Relaxed structures: BaPrAlO4

The Ba and Pr atoms of BaPrAlO4 were arranged in different patterns on the sites that they share. All patterns used one cell of 14 atoms with 4 of these sites, and the atoms and the lattice relaxed.

BaPrAlO4 (Fmm2), spin-polarized, relaxed in PBEsol (VASP):
{"group": "Fmm2", "cell": {"a": 5.37, "b": 5.37, "c": 12.635}, "sites": [["Al", "4a", 0, 0, 0.6471], ["Ba", "4a", 0, 0, 0.9994], ["O", "4a", 0, 0, 0.4761], ["O", "4a", 0, 0, 0.8], ["O", "8b", 0.25, 0.25, 0.1548], ["Pr", "4a", 0, 0, 0.2842]]}

BaPrAlO4 (Cmcm), spin-polarized, unstable to distortion according to a learned potential, relaxed in N12 (VASP):
{"group": "Cmcm", "cell": {"a": 5.281, "b": 13.096, "c": 5.325}, "sites": [["Al", "4c", 0, 0.2623, 0.25], ["Ba", "4c", 0, 0.399, 0.75], ["O", "4c", 0, 0.0637, 0.25], ["O", "4c", 0, 0.4012, 0.25], ["O", "8d", 0.25, 0.25, 0], ["Pr", "4c", 0, 0.1114, 0.75]]}

BaPrAlO4 (Cmcm), spin-polarized, unstable to distortion according to a learned potential, relaxed in r2SCAN (VASP):
{"group": "Cmcm", "cell": {"a": 5.359, "b": 12.974, "c": 5.37}, "sites": [["Al", "4c", 0, 0.2558, 0.25], ["Ba", "4c", 0, 0.3999, 0.75], ["O", "4c", 0, 0.0771, 0.25], ["O", "4c", 0, 0.3994, 0.25], ["O", "8d", 0.25, 0.25, 0], ["Pr", "4c", 0, 0.1147, 0.75]]}
